Relaxed structures: Mo6PtAl

One point defect at a time was put into Mo6PtAl: Pt-on-Al antisite; Mo vacancy; Al-on-Pt antisite. The perfect cell has 32 atoms. Its lattice was held, and the atoms relaxed.

A neutral Pt-on-Al antisite in Mo6PtAl (Pm-3), 32-atom cell, relaxed in PBEsol (VASP):
{"group": "Im-3", "cell": {"a": 9.886}, "sites": [["Al", "6b", 0, 0, 0.5], ["Mo", "24g", 0, 0.1237, 0.2519], ["Mo", "24g", 0, 0.3769, 0.2494], ["Pt", "2a", 0, 0, 0], ["Pt", "8c", 0.25, 0.25, 0.25]]}

A neutral Mo vacancy in Mo6PtAl (Pm-3), 32-atom cell, relaxed in PBEsol (VASP):
{"group": "Imm2", "cell": {"a": 9.886, "b": 9.886, "c": 9.886}, "sites": [["Al", "4c", 0.246, 0, 0.2468], ["Al", "4c", 0.2483, 0, 0.7492], ["Mo", "2a", 0, 0, 0.3689], ["Mo", "2a", 0, 0, 0.6289], ["Mo", "2a", 0, 0, 0.8877], ["Mo", "2b", 0, 0.5, 0.1268], ["Mo", "2b", 0, 0.5, 0.3713], ["Mo", "2b", 0, 0.5, 0.6277], ["Mo", "2b", 0, 0.5, 0.874], ["Mo", "8e", 0.1263, 0.2528, 0.251], ["Mo", "8e", 0.127, 0.2507, 0.7497], ["Mo", "8e", 0.2481, 0.1227, 0.4985], ["Mo", "8e", 0.2487, 0.1228, 0.9977], ["Pt", "4d", 0, 0.2494, 0.5003], ["Pt", "4d", 0, 0.2502, 0.0037]]}

A neutral Al-on-Pt antisite in Mo6PtAl (Pm-3), 32-atom cell, relaxed in PBEsol (VASP):
{"group": "Im-3", "cell": {"a": 9.886}, "sites": [["Al", "2a", 0, 0, 0], ["Al", "8c", 0.25, 0.25, 0.25], ["Mo", "24g", 0, 0.2495, 0.1266], ["Mo", "24g", 0, 0.2499, 0.373], ["Pt", "6b", 0, 0, 0.5]]}
